Relaxed structures: HfVW2O10

In HfVW2O10, every V atom was replaced by Mo or Sn. Each began in the structure of HfVW2O10, and the atoms and the lattice relaxed within its symmetry.

HfMoW2O10 (Cm), spin-polarized, relaxed in PBEsol (VASP):
{"group": "Cm", "cell": {"a": 7.736, "b": 7.67, "c": 6.686, "beta": 106.5}, "sites": [["Hf", "2a", 0.0735, 0, 0.2915], ["Mo", "2a", 0.0717, 0.5, 0.2941], ["O", "2a", 0.1602, 0, 0.647], ["O", "2a", 0.1605, 0.5, 0.6379], ["O", "2a", 0.3434, 0.5, 0.3788], ["O", "2a", 0.3482, 0, 0.3817], ["O", "2a", 0.4864, 0.5, 0.9816], ["O", "2a", 0.4974, 0, 0.9944], ["O", "4b", 0.0787, 0.2618, 0.2968], ["O", "4b", 0.4248, 0.2494, 0.6976], ["W", "2a", 0.4248, 0.5, 0.6984], ["W", "2a", 0.4268, 0, 0.7059]]}

HfSnW2O10 (Cm), relaxed in r2SCAN (VASP):
{"group": "Cm", "cell": {"a": 7.601, "b": 7.598, "c": 6.559, "beta": 96.27}, "sites": [["Hf", "2a", 0.1071, 0, 0.2874], ["O", "2a", 0.1443, 0, 0.6393], ["O", "2a", 0.1516, 0.5, 0.716], ["O", "2a", 0.3672, 0.5, 0.4078], ["O", "2a", 0.3902, 0, 0.4123], ["O", "2a", 0.4115, 0, 0.9925], ["O", "2a", 0.4646, 0.5, 0.9899], ["O", "4b", 0.1382, 0.2497, 0.2269], ["O", "4b", 0.4014, 0.2495, 0.7063], ["Sn", "2a", 0.1039, 0.5, 0.2522], ["W", "2a", 0.3894, 0, 0.7157], ["W", "2a", 0.3911, 0.5, 0.7205]]}

HfSnW2O10 (Cm), relaxed in PBEsol (VASP):
{"group": "Cm", "cell": {"a": 7.609, "b": 7.609, "c": 6.604, "beta": 97.3}, "sites": [["Hf", "2a", 0.1037, 0, 0.2896], ["O", "2a", 0.1453, 0, 0.64], ["O", "2a", 0.1531, 0.5, 0.7105], ["O", "2a", 0.3666, 0.5, 0.4077], ["O", "2a", 0.3851, 0, 0.4106], ["O", "2a", 0.4172, 0, 0.9885], ["O", "2a", 0.4706, 0.5, 0.9874], ["O", "4b", 0.133, 0.2499, 0.2341], ["O", "4b", 0.4028, 0.2496, 0.705], ["Sn", "2a", 0.1, 0.5, 0.2563], ["W", "2a", 0.3926, 0, 0.713], ["W", "2a", 0.3943, 0.5, 0.7181]]}

HfSnW2O10 (Cm), held on the lattice of HfVW2O10, relaxed in r2SCAN (VASP):
{"group": "Cm", "cell": {"a": 7.7, "b": 7.578, "c": 6.619, "beta": 104.85}, "sites": [["Hf", "2a", 0.0808, 0, 0.2961], ["O", "2a", 0, 0, 0.9801], ["O", "2a", 0.1576, 0, 0.6437], ["O", "2a", 0.1694, 0.5, 0.696], ["O", "2a", 0.3487, 0.5, 0.3932], ["O", "2a", 0.3579, 0, 0.3995], ["O", "2a", 0.4282, 0, 0.9742], ["O", "4b", 0.09, 0.2523, 0.2735], ["O", "4b", 0.419, 0.2503, 0.6944], ["Sn", "2a", 0.073, 0.5, 0.2734], ["W", "2a", 0.4331, 0, 0.7053], ["W", "2a", 0.4332, 0.5, 0.7027]]}

HfSnW2O10 (Cm), held on the lattice of HfVW2O10, relaxed in PBEsol (VASP):
{"group": "Cm", "cell": {"a": 7.656, "b": 7.574, "c": 6.648, "beta": 105.86}, "sites": [["Hf", "2a", 0.0772, 0, 0.296], ["O", "2a", 0.0229, 0, 0.9801], ["O", "2a", 0.1589, 0, 0.6389], ["O", "2a", 0.175, 0.5, 0.7046], ["O", "2a", 0.3452, 0.5, 0.393], ["O", "2a", 0.3555, 0, 0.4002], ["O", "2a", 0.4242, 0, 0.9714], ["O", "4b", 0.0795, 0.2521, 0.2719], ["O", "4b", 0.4229, 0.2503, 0.6955], ["Sn", "2a", 0.0681, 0.5, 0.2722], ["W", "2a", 0.4336, 0, 0.7055], ["W", "2a", 0.4348, 0.5, 0.7034]]}
